Computed properties of In5AlSb6 (Pmm2)

This crystal was derived from In5AlAs6 (Pmm2; itself made from InAs by substitution) by replacing As by Sb.

How was it computed?
r2SCAN: meta-GGA DFT (our DFT code), gave the structure
HSE06: hybrid DFT (our DFT code), at the r2SCAN geometry

Computing times, on virtual CPUs of a shared AMD EPYC server
Method | k-points | One run
r2SCAN (our DFT code) | 6×2×5 | 3 min on 1 CPU
MGGAC (VASP) | 6×2×5 | not given
r2SCAN0 (VASP) | 4×1×3 | not given
HSE06 (our DFT code) | 4×1×3 | 66 s on 2 CPUs
One run is the wall time to compute the 12-atom cell from scratch, at fixed geometry with those k-points, plus any analysis of its bands, orbitals and charges, which differs between methods.

Spin-orbit coupling is left out of the properties listed below, though the crystal holds Sb. For the thermal conductivity, force constants were fitted to randomly displaced supercells, with k-meshes of their own, for the phonons' Boltzmann equation with three-phonon, four-phonon and isotope scattering. The crystal is perfect, ordered and at its 0 K volume, and conduction and scattering by electrons are left out. With r2SCAN or PBEsol, half of about 90 measured crystals came within a fifth and nine in ten within a factor of 2, not counting the softest and most anharmonic, for which no value is given. Where a gap was too narrow for Born charges, long-range dipole forces are left out, which in tests changed a value by up to about 10%. A random alloy can conduct several times less than an ordered one, and tens of times less if its masses differ widely. A learned potential lacks long-range dipole forces, and is typically 10 to 25% from DFT.

Where are the atoms?
The crystal is orthorhombic (Pmm2). Its primitive cell in extended XYZ format, in Å:
12
Lattice="4.5915 0 0 0 13.7841 0 0 0 6.4752" pbc="T T T"
Al 0 6.892 1.604
Sb 0 0 0.034
Sb 2.296 11.454 3.27
Sb 0 9.07 0.039
Sb 2.296 6.892 3.069
Sb 0 4.714 0.039
Sb 2.296 2.33 3.27
In 2.296 0 4.868
In 0 11.433 1.623
In 2.296 9.107 4.849
In 2.296 4.677 4.849
In 0 2.351 1.623

What is known of its stability?
At 0 K, r2SCAN finds no imaginary vibration at the zone centre.

What does the calculation predict?
Method | Band gap (eV) | Formation energy (eV/atom) | Volume per atom (Å³) | Mean lattice thermal conductivity at 300 K (W/(m K))
r2SCAN | 0.30 | −0.242 | 34.15 | 10.7
HSE06 | 0.56 | n/a | n/a | n/a

In r2SCAN the valence edge is mainly Sb p; the conduction edge is mainly In s and Sb s. MGGAC in the program VASP disagrees on the band gap, giving 1.34 eV. r2SCAN0 typically makes a semiconductor's gap 0.7 eV too wide. The hybrid r2SCAN0 in the program VASP disagrees on the band gap, giving 1.29 eV. mBJ in the program VASP has no result, as it failed a test of convergence.